Relaxed structures: Sr3CdFe2O6

In Sr3CdFe2O6, a fraction x of the Sr atoms was replaced by Ba. Every composition used one cell of 12 atoms with 3 of these sites, and the atoms and the lattice relaxed.

Sr3CdFe2O6 (C2/m), spin-polarized, relaxed in vdW-DF-cx (SIESTA):
{"group": "C2/m", "cell": {"a": 8.862, "b": 5.728, "c": 6.664, "beta": 99.65}, "sites": [["Cd", "2a", 0, 0, 0], ["Fe", "4i", 0.1776, 0.5, 0.664], ["O", "4f", 0.25, 0.25, 0.5], ["O", "8j", 0.0973, 0.2705, 0.8161], ["Sr", "2c", 0, 0, 0.5], ["Sr", "4i", 0.1628, 0.5, 0.1706]]}

BaSr2CdFe2O6 (Cm), spin-polarized, relaxed in vdW-DF-cx (SIESTA):
{"group": "Cm", "cell": {"a": 9.123, "b": 5.743, "c": 6.733, "beta": 98.4}, "sites": [["Ba", "2a", 0.1596, 0.5, 0.1732], ["Cd", "2a", 0.4626, 0.5, 0.9602], ["Fe", "2a", 0.183, 0.5, 0.673], ["Fe", "2a", 0.3319, 0, 0.3476], ["O", "4b", 0.0967, 0.2654, 0.8093], ["O", "4b", 0.2615, 0.2436, 0.5107], ["O", "4b", 0.4053, 0.229, 0.1902], ["Sr", "2a", 0.0045, 0, 0.4932], ["Sr", "2a", 0.3314, 0, 0.8325]]}

Ba2SrCdFe2O6 (C2/m), spin-polarized, relaxed in vdW-DF-cx (SIESTA):
{"group": "C2/m", "cell": {"a": 9.275, "b": 5.785, "c": 6.852, "beta": 97.64}, "sites": [["Ba", "4i", 0.1641, 0.5, 0.1695], ["Cd", "2a", 0, 0, 0], ["Fe", "4i", 0.1737, 0.5, 0.6598], ["O", "4f", 0.25, 0.25, 0.5], ["O", "8j", 0.0911, 0.2669, 0.8023], ["Sr", "2c", 0, 0, 0.5]]}

Ba3CdFe2O6 (C2/m), spin-polarized, relaxed in vdW-DF-cx (SIESTA):
{"group": "C2/m", "cell": {"a": 9.453, "b": 5.825, "c": 6.917, "beta": 95.84}, "sites": [["Ba", "2c", 0, 0, 0.5], ["Ba", "4i", 0.1622, 0.5, 0.171], ["Cd", "2a", 0, 0, 0], ["Fe", "4i", 0.1775, 0.5, 0.6655], ["O", "4f", 0.25, 0.25, 0.5], ["O", "8j", 0.099, 0.2714, 0.8151]]}
